Computed properties of AlInMnNi (P4/mmm)

This crystal was modelled from Al2MnCu (P4/mmm) by replacing Cu by Ni, then making a 2 + 2 superlattice of Al and In (001) planes.

The geometry is from PBE (VASP, 500 eV cutoff) under symmetry constraints. Values from the machine-learned potential PET-OMat-S follow a separate relaxation.

Computing times, on virtual CPUs of a shared server
Method | k-points | One run
PBE (VASP) | 12×12×3 | 2 min on 6 CPUs
PET-OMat-S | n/a | under 1 s on 1 CPU
One run is the wall time to compute the 8-atom cell from scratch, at fixed geometry with those k-points, plus any analysis of its bands, orbitals and charges, which differs between methods.

The density of states is a broadened average over interpolated bands, and can be 20% or more from the value at the Fermi level itself. The formation energy's elemental references include antiferromagnetic fcc Mn. The spins were started parallel, and another order may lie lower.

{"space_group": "P4/mmm (No. 123)", "abc_angstrom": [2.923, 2.923, 13.654], "angles": [90, 90, 90], "sites": [["In", "2g", 0, 0, 0.3693], ["Al", "2g", 0, 0, 0.1053], ["Mn", "2h", 0.5, 0.5, 0.2235], ["Ni", "1c", 0.5, 0.5, 0], ["Ni", "1d", 0.5, 0.5, 0.5]]}

At 0 K, PET-OMat-S finds no imaginary vibration in a supercell of 32 atoms.

Property | Method and value
Formation energy (eV/atom) | PBE gives −0.182, PET-OMat-S gives −0.189
Spin moment per atom (μB) | PBE gives 0.65
Volume per atom (Å³) | PBE gives 14.58, PET-OMat-S gives 14.41
Bulk modulus (GPa) | PET-OMat-S gives 108
Density of states within 0.4 eV of E_F (states/eV per atom) | PBE gives 0.56

It has no band gap in PBE, and the states at the Fermi level are mainly Mn d and Ni d.